Relaxed structures: MgCuAs

In MgCuAs, one Cu atom in 8 was replaced by Be, Ni or Pt. All runs used one cell of 24 atoms, in which the atoms and the lattice relaxed.

Be substituting for Cu in MgCuAs (P4/nmm), 1 in 8, relaxed in PBE (GPAW):
{"group": "I-4m2", "cell": {"a": 7.995, "c": 12.713}, "sites": [["As", "8i", 0, 0.2385, 0.1226], ["As", "8i", 0, 0.2492, 0.6283], ["Be", "2a", 0, 0, 0], ["Cu", "2b", 0, 0, 0.5], ["Cu", "4f", 0, 0.5, 0.0056], ["Cu", "8g", 0.2482, 0.2482, 0.5], ["Mg", "8i", 0, 0.2454, 0.338], ["Mg", "8i", 0, 0.2596, 0.8395]]}

Ni substituting for Cu in MgCuAs (P4/nmm), 1 in 8, relaxed in PBE (GPAW):
{"group": "I-4m2", "cell": {"a": 8.012, "c": 12.539}, "sites": [["As", "8i", 0, 0.2479, 0.1245], ["As", "8i", 0, 0.2495, 0.6284], ["Cu", "2b", 0, 0, 0.5], ["Cu", "4f", 0, 0.5, 0.0004], ["Cu", "8g", 0.2492, 0.2492, 0.5], ["Mg", "8i", 0, 0.2473, 0.8432], ["Mg", "8i", 0, 0.2509, 0.3386], ["Ni", "2a", 0, 0, 0]]}

Pt substituting for Cu in MgCuAs (P4/nmm), 1 in 8, relaxed in PBE (GPAW):
{"group": "I-4m2", "cell": {"a": 8.063, "c": 12.616}, "sites": [["As", "8i", 0, 0.2507, 0.6273], ["As", "8i", 0, 0.2607, 0.1296], ["Cu", "2b", 0, 0, 0.5], ["Cu", "4f", 0, 0.5, 0.5013], ["Cu", "8g", 0.249, 0.249, 0.5], ["Mg", "8i", 0, 0.2448, 0.8422], ["Mg", "8i", 0, 0.2472, 0.3409], ["Pt", "2a", 0, 0, 0]]}
